Crystal record: Lu4SnC2P (P-6m2)

This crystal was derived from Sc4SnC2Sb (P-6m2) by replacing Sc by Lu, then replacing Sb by P.

The geometry is from PBEsol (our DFT code, 420 eV cutoff) under symmetry constraints. Values from the machine-learned potential PET-OMat-S, r2SCAN (our DFT code) and BEEF-vdW (VASP) follow a separate relaxation.

Computing times, on virtual CPUs of a shared AMD EPYC server
Method | k-points | One run
PBEsol (our DFT code) | 11×11×2 | 52 s on 1 CPU
BEEF-vdW (VASP) | 11×11×2 | not given
r2SCAN (our DFT code) | 11×11×2 | 53 s on 1 CPU
PET-OMat-S | n/a | under 1 s on 1 CPU
One run is the wall time to compute the 8-atom cell from scratch, at fixed geometry with those k-points, plus any analysis of its bands, orbitals and charges, which differs between methods.

The formation energy's elemental references include diamond-cubic C and orthorhombic P. BEEF-vdW is a GGA with nonlocal correlation for dispersion forces, fitted with surface chemistry in mind. The density of states is a broadened average over interpolated bands, and can be 20% or more from the value at the Fermi level itself.

data_Lu4SnC2P
_symmetry_space_group_name_H-M 'P-6m2'
_symmetry_Int_Tables_number 187
_cell_length_a 3.498
_cell_length_b 3.498
_cell_length_c 14.098
_cell_angle_alpha 90
_cell_angle_beta 90
_cell_angle_gamma 120
loop_
_atom_site_label
_atom_site_fract_x
_atom_site_fract_y
_atom_site_fract_z
C1 0.3333 0.6667 0.2703
Lu1 0.6667 0.3333 0.3668
Lu2 0 0 0.183
Sn1 0.6667 0.3333 0
P1 0 0 0.5

At 0 K, PBEsol finds no imaginary vibration at the zone centre, though PET-OMat-S finds a vibration that is very soft or unstable.

Property | PBEsol | PET-OMat-S | r2SCAN | BEEF-vdW
Formation energy (eV/atom) | −0.751 | −0.752 | −0.886 | −0.711
Volume per atom (Å³) | 18.68 | 19.63 | 19.28 | 19.72
Bulk modulus (GPa) | 96 | 86 | 93 | n/a
Density of states at E_F (states/eV per atom) | 0.26 | n/a | 0.25 | 0.27
Shear modulus (GPa) | 65 | 50 | 60 | n/a
Debye temperature from elasticity (K) | 321 | 285 | 311 | n/a
Highest phonon at Γ (cm⁻¹) | 512 | 495 | 512 | n/a

It has no band gap in PBEsol.